Relaxed structures: Nb3Al

The amount of Li in Nb3Al was varied, by putting it in place of one Al atom in cells of 64, 32 and 16 atoms. In each cell the atoms and the lattice relaxed.

Li substituting for Al in Nb3Al (Pm-3n), 6.25% Li, relaxed in r2SCAN (our DFT code):
{"group": "Pm-3", "cell": {"a": 10.366}, "sites": [["Al", "1b", 0.5, 0.5, 0.5], ["Al", "3c", 0, 0.5, 0.5], ["Al", "3d", 0, 0, 0.5], ["Al", "8i", 0.2503, 0.2503, 0.2503], ["Li", "1a", 0, 0, 0], ["Nb", "12j", 0, 0.25, 0.3732], ["Nb", "12j", 0, 0.2539, 0.1258], ["Nb", "12k", 0.1242, 0.5, 0.2505], ["Nb", "12k", 0.25, 0.3769, 0.5]]}

Li substituting for Al in Nb3Al (Pm-3n), 6.25% Li, relaxed in PBEsol (our DFT code):
{"group": "Pm-3", "cell": {"a": 10.286}, "sites": [["Al", "1b", 0.5, 0.5, 0.5], ["Al", "3c", 0, 0.5, 0.5], ["Al", "3d", 0, 0, 0.5], ["Al", "8i", 0.2504, 0.2504, 0.2504], ["Li", "1a", 0, 0, 0], ["Nb", "12j", 0, 0.2497, 0.3734], ["Nb", "12j", 0, 0.2528, 0.126], ["Nb", "12k", 0.1249, 0.5, 0.2499], ["Nb", "12k", 0.2499, 0.3759, 0.5]]}

Li substituting for Al in Nb3Al (Pm-3n), 6.25% Li, relaxed in HSE06 (our DFT code) (doubtful: the cells may differ in a second way, such as a distortion that only some of them made, so their differences needn't come from the stated change):
{"group": "Pm-3", "cell": {"a": 10.331}, "sites": [["Al", "1b", 0.5, 0.5, 0.5], ["Al", "3c", 0, 0.5, 0.5], ["Al", "3d", 0, 0, 0.5], ["Al", "8i", 0.2499, 0.2499, 0.2499], ["Li", "1a", 0, 0, 0], ["Nb", "12j", 0, 0.251, 0.373], ["Nb", "12j", 0, 0.2569, 0.1265], ["Nb", "12k", 0.1221, 0.5, 0.2509], ["Nb", "12k", 0.251, 0.3806, 0.5]]}

Li substituting for Al in Nb3Al (Pm-3n), 6.25% Li, relaxed in HSE12s (our DFT code) (doubtful: the cells may differ in a second way, such as a distortion that only some of them made, so their differences needn't come from the stated change):
{"group": "Pm-3", "cell": {"a": 10.327}, "sites": [["Al", "1b", 0.5, 0.5, 0.5], ["Al", "3c", 0, 0.5, 0.5], ["Al", "3d", 0, 0, 0.5], ["Al", "8i", 0.2499, 0.2499, 0.2499], ["Li", "1a", 0, 0, 0], ["Nb", "12j", 0, 0.2509, 0.3729], ["Nb", "12j", 0, 0.2571, 0.1262], ["Nb", "12k", 0.1223, 0.5, 0.2511], ["Nb", "12k", 0.2509, 0.3802, 0.5]]}

Li substituting for Al in Nb3Al (Pm-3n), 12.5% Li, relaxed in r2SCAN (our DFT code):
{"group": "Im-3", "cell": {"a": 10.363}, "sites": [["Al", "6b", 0, 0, 0.5], ["Al", "8c", 0.25, 0.25, 0.25], ["Li", "2a", 0, 0, 0], ["Nb", "24g", 0, 0.2501, 0.3735], ["Nb", "24g", 0, 0.2527, 0.125]]}

Li substituting for Al in Nb3Al (Pm-3n), 12.5% Li, relaxed in PBEsol (our DFT code):
{"group": "Im-3", "cell": {"a": 10.283}, "sites": [["Al", "6b", 0, 0, 0.5], ["Al", "8c", 0.25, 0.25, 0.25], ["Li", "2a", 0, 0, 0], ["Nb", "24g", 0, 0.2502, 0.3737], ["Nb", "24g", 0, 0.252, 0.1251]]}

Li substituting for Al in Nb3Al (Pm-3n), 12.5% Li, relaxed in HSE06 (our DFT code):
{"group": "Im-3", "cell": {"a": 10.323}, "sites": [["Al", "6b", 0, 0, 0.5], ["Al", "8c", 0.25, 0.25, 0.25], ["Li", "2a", 0, 0, 0], ["Nb", "24g", 0, 0.2505, 0.3732], ["Nb", "24g", 0, 0.253, 0.1249]]}

Li substituting for Al in Nb3Al (Pm-3n), 12.5% Li, relaxed in HSE12s (our DFT code):
{"group": "Im-3", "cell": {"a": 10.322}, "sites": [["Al", "6b", 0, 0, 0.5], ["Al", "8c", 0.25, 0.25, 0.25], ["Li", "2a", 0, 0, 0], ["Nb", "24g", 0, 0.2504, 0.3735], ["Nb", "24g", 0, 0.2536, 0.1244]]}

Li substituting for Al in Nb3Al (Pm-3n), 25% Li, relaxed in r2SCAN (our DFT code):
{"group": "Fm-3", "cell": {"a": 10.365}, "sites": [["Al", "4b", 0, 0, 0.5], ["Al", "8c", 0.25, 0.25, 0.25], ["Li", "4a", 0, 0, 0], ["Nb", "48h", 0, 0.247, 0.3741]]}

Li substituting for Al in Nb3Al (Pm-3n), 25% Li, relaxed in PBEsol (our DFT code):
{"group": "Fm-3", "cell": {"a": 10.281}, "sites": [["Al", "4b", 0, 0, 0.5], ["Al", "8c", 0.25, 0.25, 0.25], ["Li", "4a", 0, 0, 0], ["Nb", "48h", 0, 0.2474, 0.3741]]}

Li substituting for Al in Nb3Al (Pm-3n), 25% Li, relaxed in LDA (Quantum ESPRESSO):
{"group": "Fm-3", "cell": {"a": 10.2}, "sites": [["Al", "4b", 0, 0, 0.5], ["Al", "8c", 0.25, 0.25, 0.25], ["Li", "4a", 0, 0, 0], ["Nb", "48h", 0, 0.2478, 0.3743]]}

Li substituting for Al in Nb3Al (Pm-3n), 25% Li, relaxed in LAK (VASP):
{"group": "Fm-3", "cell": {"a": 10.511}, "sites": [["Al", "4b", 0, 0, 0.5], ["Al", "8c", 0.25, 0.25, 0.25], ["Li", "4a", 0, 0, 0], ["Nb", "48h", 0, 0.2461, 0.3743]]}

Li substituting for Al in Nb3Al (Pm-3n), 25% Li, relaxed in HSE06 (our DFT code):
{"group": "Fm-3", "cell": {"a": 10.323}, "sites": [["Al", "4b", 0, 0, 0.5], ["Al", "8c", 0.25, 0.25, 0.25], ["Li", "4a", 0, 0, 0], ["Nb", "48h", 0, 0.2474, 0.3737]]}

Li substituting for Al in Nb3Al (Pm-3n), 25% Li, relaxed in HSE12s (our DFT code):
{"group": "Fm-3", "cell": {"a": 10.321}, "sites": [["Al", "4b", 0, 0, 0.5], ["Al", "8c", 0.25, 0.25, 0.25], ["Li", "4a", 0, 0, 0], ["Nb", "48h", 0, 0.2471, 0.3739]]}
